Computed properties of In2SnTe2S3 (P1)

In2SnTe2S3 was modelled from In2SnSe5 (P1) by replacing Se by S, then replacing 40% of the S by Te in an ordered pattern.

Method
Structure relaxed by PBEsol in our DFT code. Also run on that structure: the hybrid HSE06 (our DFT code). Relaxed separately: the machine-learned potential PET-OMAD-S.

Computing times, on virtual CPUs of a shared AMD EPYC server
Method | k-points | One run
PBEsol (our DFT code) | 5×5×4 | 99 s on 1 CPU
r2SCAN (our DFT code) | 5×5×4 | 79 s on 1 CPU
B1WC (VASP) | 3×3×3 | not given
HSE06 (our DFT code) | 3×3×3 | 2.1 min on 1 CPU
PET-OMAD-S | n/a | under 1 s on 1 CPU
One run is the wall time to compute the 8-atom cell from scratch, at fixed geometry with those k-points, plus any analysis of its bands, orbitals and charges, which differs between methods. Semilocal runs correct the energies, forces and stresses of B1WC (VASP) and HSE06 (our DFT code) for a coarse k-mesh, and a single run's time leaves them out.

Spin-orbit coupling is left out of the properties listed below, though the crystal holds Te. The formation energy's elemental references include the S8 molecule. The HSE06 k-mesh is coarse, which can put its gap about 0.05 eV off.

Structure
Triclinic, P1 (No. 1), with a = 6.396 Å, b = 7.130 Å, c = 7.254 Å, α = 63.9°, β = 68.6°, γ = 71.4°
Te (0.969, 0.650, 0.940), (0.581, 0.195, 0.191)
S (0.248, 0.799, 0.246), (0.259, 0.243, 0.686), (0.674, 0.595, 0.494)
In (0.998, 0.013, 0.001), (0.423, 0.418, 0.842)
Sn (0.005, 0.600, 0.566)

Stability
At 0 K, PBEsol finds no imaginary vibration at the zone centre.

Properties
Property | Method and value
Band gap (eV) | PBEsol gives 0.73, HSE06 gives 1.56
Formation energy (eV/atom) | PBEsol gives −0.271, PET-OMAD-S gives −0.270
Volume per atom (Å³) | PBEsol gives 33.95, PET-OMAD-S gives 33.98
Bulk modulus (GPa) | PBEsol gives 14, PET-OMAD-S gives 13
Harmonic-mean electron mass (m_e) | PBEsol gives 0.208, HSE06 gives 0.260
Harmonic-mean hole mass (m_e) | HSE06 gives 0.63

In PBEsol the gap is direct; the valence edge is mainly Te p and S p. r2SCAN in our DFT code disagrees on the formation energy, giving −0.426 eV/atom.